Crystal record: Na11Li3Ni2O9 (P1)

The starting structure is that of Na14Mn2O9 (P3), with Mn replaced by Ni, and the Na on one of its sites replaced by Li.

VASP relaxed the atoms and the lattice in PBE+U, with PBE PAW potentials (Li_sv, O, Na_pv, Ni_pv), a 520 eV cutoff, Gaussian smearing of 0.05 eV, U = 6.2 eV on Ni d and 4×4×3 k-points along the computed cell's own vectors. r2SCAN was run once at that geometry, with no U, from the same starting spins. The spins are collinear and spin–orbit coupling is left out, so no moment has an orbital part. An atom's moment is the part within a sphere round it, so the atoms' moments needn't add up to the cell's. In a test, such moments on V to Ni lay typically 0.2 to 0.4 μB from measured ordered moments. In a test, a search of spin orders like the one below ended with antiparallel spins for three in four known antiferromagnets, and with parallel ones for seven in eight ferromagnets.

Computing times, on virtual CPUs of a shared server
Method | k-points | Work | Runs | Total CPU time
PBE+U (VASP) | 4×4×3 | 1 cell of 25 atoms, relaxed | 9 | 17 h
r2SCAN (VASP) | 4×4×3 | 1 cell of 25 atoms, fixed geometry | 1 | 2.8 h
A total includes any relaxation, mostly from another method's geometry, and further runs for band edges, spin states, other properties or references, whose cells and meshes can differ.

The relaxed crystal lies within 0.1 Å of the higher symmetry P3. In a test of crystals so near a higher symmetry, about one in twenty had stopped over 1 meV per atom short of its minimum. The PBE+U formation energy is against the pure elements, each relaxed by the same method but with no U on Ni. It includes the fitted corrections of Wang et al. (2021) that the Materials Project uses: −0.687 eV for each O and −2.541 eV for each Ni. In a test on known compounds, such values lay typically 0.05 eV per atom from measured enthalpies, and over 0.18 in one case of ten. It doesn't show whether the crystal is stable against other compounds.

The crystal is triclinic (P1). Its 25-atom cell in JSON:
{"lattice_angstrom": [[6.47, -0.0118, -0.0037], [-3.2452, 5.6401, 0.006], [-0.0052, 0.0068, 9.1425]], "species": ["Li", "Li", "Li", "O", "O", "O", "O", "O", "O", "O", "O", "O", "Na", "Na", "Na", "Na", "Na", "Na", "Na", "Na", "Na", "Na", "Na", "Ni", "Ni"], "fractional": [[0.1107, 0.4218, 0.5806], [0.5855, 0.6884, 0.5816], [0.3078, 0.8858, 0.5795], [0.3322, 0.6666, 0.0511], [0.6662, 0.3335, 0.947], [0.9999, 0.0005, 0.9983], [0.9844, 0.6263, 0.6558], [0.3758, 0.3679, 0.6571], [0.6342, 0.0055, 0.6569], [0.0607, 0.3626, 0.356], [0.6369, 0.698, 0.3549], [0.3009, 0.9381, 0.3558], [0.9998, 0.0005, 0.2604], [0.0015, 0.0017, 0.7218], [0.9247, 0.6175, 0.4144], [0.3811, 0.3069, 0.4162], [0.6924, 0.0718, 0.4163], [0.6787, 0.6387, 0.0939], [0.3606, 0.0393, 0.0932], [0.9595, 0.3211, 0.0934], [0.3208, 0.3685, 0.9012], [0.6326, 0.9521, 0.9015], [0.0446, 0.6794, 0.9003], [0.3327, 0.6665, 0.2715], [0.665, 0.3316, 0.723]]}

Spin moments in μB, in the same order of atoms:
PBE+U: 0.00 0.00 0.00 0.04 0.04 0.00 0.03 0.03 0.03 0.04 0.04 0.04 0.00 0.00 0.00 0.00 0.00 0.00 0.00 0.00 0.00 0.00 0.00 1.77 1.79
r2SCAN: 0.00 0.00 0.00 0.07 0.07 0.00 0.06 0.06 0.05 0.07 0.07 0.07 0.00 0.00 0.00 0.00 0.00 0.00 0.00 0.00 0.00 0.00 0.00 1.63 1.64

Property | Method and value
Net spin moment of the 25-atom cell | PBE+U gives 4.00 μB, r2SCAN gives 4.00 μB
Formation energy | PBE+U gives −1.487 eV/atom
Volume | PBE+U gives 13.33 Å³ per atom

In PBE+U the state given has parallel spins, and a gap at the computed k-points. Its spins started with sizes of 3 μB on Ni. The crystal was first relaxed from a start with parallel spins, and one other pattern of signs was then tried at that geometry. The first state was taken further. The other had antiparallel spins that cancel, and lay within 1 meV per atom of Ni of it, above or below. So small a difference leaves the true order open. While the symmetry was kept, the lowest of these states had partly filled d levels and no gap. So it was relaxed again with no symmetry, which lets the d orbitals fill otherwise. That lowered it by 45 meV per atom, and gave the structure and values here. The orders weren't compared again. Any distortions of under 0.02 Å were then averaged out. The crystal started in the space group P3 and ended in P1. That change may belong to this one state at 0 K, and need not be seen in a sample.